Computed properties of Ta2PVO10 (Pm)

This crystal was derived from Ta2NbVO10 (Pm; itself made from Ta2O5 by substitution) by replacing Nb by P.

Structure relaxed by LDA in the program VASP.

Computing times, on virtual CPUs of a shared server
Method | k-points | One run
LDA (VASP) | 5×8×4 | 3.5 min on 2 CPUs
One run is the wall time to compute the 14-atom cell from scratch, at fixed geometry with those k-points, plus any analysis of its bands, orbitals and charges, which differs between methods.

A machine-learned potential finds that this structure, once disturbed, distorts and gains at least 74 meV per atom. The formation energy's elemental references include orthorhombic P.

The crystal is monoclinic (Pm). Its primitive cell in POSCAR format:
Ta2PVO10
1.0
6.2251 0 -0.3355
0 3.5395 0
-0.432 0 6.7314
O V P Ta
10 1 1 2
Direct
0.9276 0.5 0.2886
0.0943 0.5 0.8592
0.402 0.5 0.4457
0.5381 0.5 0.012
0.6056 0 0.2528
0.1332 0 0.521
0.4055 0 0.8057
0.7636 0 0.623
0.8129 0 0.9852
0.1846 0 0.133
0.9766 0 0.2617
0.5638 0 0.0154
0.0424 0 0.7873
0.4757 0 0.5092

Property | LDA
Band gap (eV) | 0.07
Formation energy (eV/atom) | −2.691
Volume per atom (Å³) | 10.56

The machine-learned potential MACE-MPA-0 has no result, as it relaxes the crystal to another structure.